Relaxed structures: V3S4

Films of V3S4 with (010) faces were cut to different thicknesses. Each has the bulk's composition, and bare surfaces. The in-plane lattice was held at the bulk's, and all atoms relaxed.

The (010) surface of V3S4 (C2/m), 4.8 Å film, spin-polarized, not the ground state, relaxed in r2SCAN:
21
Lattice="11.463 0.0658 0 -0.2497 5.8323 0 0 0 16.1797" pbc="T T F"
S 7.347 1.723 6.071
S 3.866 4.175 6.071
S 1.566 0.655 6.322
S 9.647 5.243 6.322
V 5.607 2.949 6.921
V 2.681 2.462 6.972
V 8.533 3.436 6.972
V 0 0 8.09
V 8.536 0.494 8.09
S 4.458 1.357 8.09
S 10.135 2.247 8.09
S 1.079 3.652 8.09
S 6.755 4.542 8.09
V 2.677 5.405 8.09
V 2.681 2.462 9.208
V 8.533 3.436 9.208
V 5.607 2.949 9.259
S 1.566 0.655 9.858
S 9.647 5.243 9.858
S 7.347 1.723 10.109
S 3.866 4.175 10.109

The (010) surface of V3S4 (C2/m), 4.8 Å film, spin-polarized, not the ground state, relaxed in PBEsol:
21
Lattice="11.1763 0 0 -0.2766 5.7745 0 0 0 16.1797" pbc="T T F"
S 7.138 1.576 6.173
S 3.762 4.198 6.173
S 1.525 0.567 6.359
S 9.375 5.208 6.359
V 2.586 2.43 6.998
V 5.45 2.887 6.971
V 8.314 3.345 6.998
V 0 0 8.09
V 8.305 0.54 8.09
S 4.321 1.282 8.09
S 9.945 2.178 8.09
S 0.955 3.597 8.09
S 6.579 4.492 8.09
V 2.595 5.235 8.09
V 2.586 2.43 9.182
V 5.45 2.887 9.209
V 8.314 3.345 9.182
S 1.525 0.567 9.821
S 9.375 5.208 9.821
S 7.138 1.576 10.006
S 3.762 4.198 10.006

The (010) surface of V3S4 (C2/m), 6.4 Å film, spin-polarized, not the ground state, relaxed in r2SCAN:
28
Lattice="11.463 0.0658 0 -0.2497 5.8323 0 0 0 17.7695" pbc="T T F"
S 7.322 1.597 5.643
S 3.892 4.301 5.643
S 1.504 0.863 6.171
S 9.709 5.035 6.171
V 5.607 2.949 6.443
V 2.635 2.712 6.744
V 8.578 3.186 6.744
V 8.219 0.324 7.489
V 2.994 5.574 7.489
V 0 0 7.879
S 4.333 1.821 8.003
S 6.88 4.078 8.003
S 9.9 1.939 8.129
S 1.313 3.959 8.129
S 7.17 1.076 9.641
S 4.044 4.822 9.641
S 1.274 1.129 9.766
S 9.94 4.77 9.766
V 5.607 2.949 9.891
V 8.85 2.691 10.281
V 2.363 3.207 10.281
V 2.972 0.237 11.026
V 8.242 5.661 11.026
V 0 0 11.326
S 4.103 2.086 11.599
S 7.111 3.812 11.599
S 9.748 1.418 12.126
S 1.465 4.48 12.126

The (010) surface of V3S4 (C2/m), 6.4 Å film, spin-polarized, not the ground state, relaxed in PBEsol (doubtful: this method may have relaxed the cell to another structure than the given one):
28
Lattice="11.1763 0 0 -0.2766 5.7745 0 0 0 17.7695" pbc="T T F"
S 1.574 0.775 6.174
S 7.081 1.548 6.21
S 3.819 4.226 6.21
S 9.326 5 6.174
V 2.499 2.606 7.114
V 5.45 2.887 7.06
V 8.401 3.169 7.114
V 0 0 7.854
V 8.279 0.272 7.961
V 2.62 5.503 7.961
S 9.873 1.909 8.191
S 1.027 3.866 8.191
S 4.076 1.761 8.381
S 6.824 4.014 8.381
S 1.374 1.127 9.389
S 9.525 4.648 9.389
S 6.753 0.978 9.578
S 4.147 4.796 9.578
V 8.347 2.616 9.808
V 2.553 3.159 9.808
V 5.45 2.887 9.916
V 0 0 10.709
V 2.951 0.281 10.655
V 7.949 5.493 10.655
S 9.545 1.339 11.56
S 3.876 2.113 11.595
S 7.024 3.662 11.595
S 1.355 4.436 11.56

The (010) surface of V3S4 (C2/m), 7.9 Å film, spin-polarized, not the ground state, relaxed in PBEsol:
35
Lattice="11.1763 0 0 -0.2766 5.7745 0 0 0 19.3594" pbc="T T F"
S 7.041 1.413 6.139
S 3.859 4.362 6.139
S 1.448 0.819 6.338
S 9.452 4.955 6.338
V 5.45 2.887 6.866
V 2.537 2.706 6.953
V 8.363 3.069 6.953
V 8.321 0.36 7.913
V 2.579 5.414 7.913
V 0 0 8.066
S 9.909 2.013 8.132
S 0.99 3.761 8.132
S 4.089 1.693 8.16
S 6.811 4.081 8.16
S 1.577 0.827 9.68
S 6.871 1.016 9.68
V 8.361 2.707 9.68
V 5.45 2.887 9.68
V 2.539 3.067 9.68
S 4.029 4.758 9.68
S 9.323 4.948 9.68
S 4.089 1.693 11.199
S 9.909 2.013 11.227
S 0.99 3.761 11.227
S 6.811 4.081 11.199
V 0 0 11.293
V 8.321 0.36 11.447
V 2.579 5.414 11.447
V 2.537 2.706 12.407
V 8.363 3.069 12.407
V 5.45 2.887 12.493
S 1.448 0.819 13.021
S 9.452 4.955 13.021
S 7.041 1.413 13.221
S 3.859 4.362 13.221
